Orthorhombic Cr3Ni5 from first principles

The starting structure is a calculated one from the Alexandria database (agm002334296).

VASP relaxed the cell in PBEsol, with PBE PAW potentials (Cr_pv, Ni), a 500 eV cutoff, Gaussian smearing of 0.1 eV. A copy was also relaxed with the machine-learned potential PET-OMat-S.

Computing times, on virtual CPUs of a shared Intel Xeon server
Method | k-points | One run
PBEsol (VASP) | 7×7×10 | not given
revTPSS (VASP) | 7×7×10 | not given
PET-OMat-S | n/a | under 1 s on 1 CPU
PBEsol+DMFT (w2dynamics) | 12×8×8 | 12 min on 16 CPUs
One run is the wall time to compute the 8-atom cell from scratch, at fixed geometry with those k-points, plus any analysis of its bands, orbitals and charges, which differs between methods. DMFT's k-points and times are for primitive cells, which can have fewer atoms, and one run covers its bands and all the iterations of its loop.

Bulk Cr3Ni5 was computed with parallel spins. At its relaxed geometry under PBEsol, one antiparallel start ends about 35 meV per magnetic atom higher, and no other order was tried.

data_Cr3Ni5
_symmetry_space_group_name_H-M 'Cmmm'
_symmetry_Int_Tables_number 65
_cell_length_a 6.957
_cell_length_b 7.2
_cell_length_c 3.436
_cell_angle_alpha 90
_cell_angle_beta 90
_cell_angle_gamma 90
loop_
_atom_site_label
_atom_site_fract_x
_atom_site_fract_y
_atom_site_fract_z
Cr1 0 0 0
Cr2 0.2456 0 0.5
Ni1 0 0.5 0
Ni2 0.25 0.25 0
Ni3 0 0.2535 0.5

Property | Method and value
Formation energy (eV/atom) | PET-OMat-S gives 0.041
Volume per atom (Å³) | PET-OMat-S gives 11.17
Bulk modulus (GPa) | PET-OMat-S gives 164

Dynamical mean-field theory (PBEsol+DMFT in w2dynamics; U = 4.5 eV and J = 0.7 eV on Cr d; U = 8.5 eV and J = 0.93 eV on Ni d) describes the paramagnet at 600 K. Such results depend on U and J. The paramagnet is a metal whose quasiparticles are damped, so its mass enhancement is rough. It has a mass enhancement of 2.2 and unscreened d moments of up to 1.4 μB.

At 0 K, PET-OMat-S finds no imaginary vibration in a supercell of 64 atoms. In PBEsol it is unstable against its elements.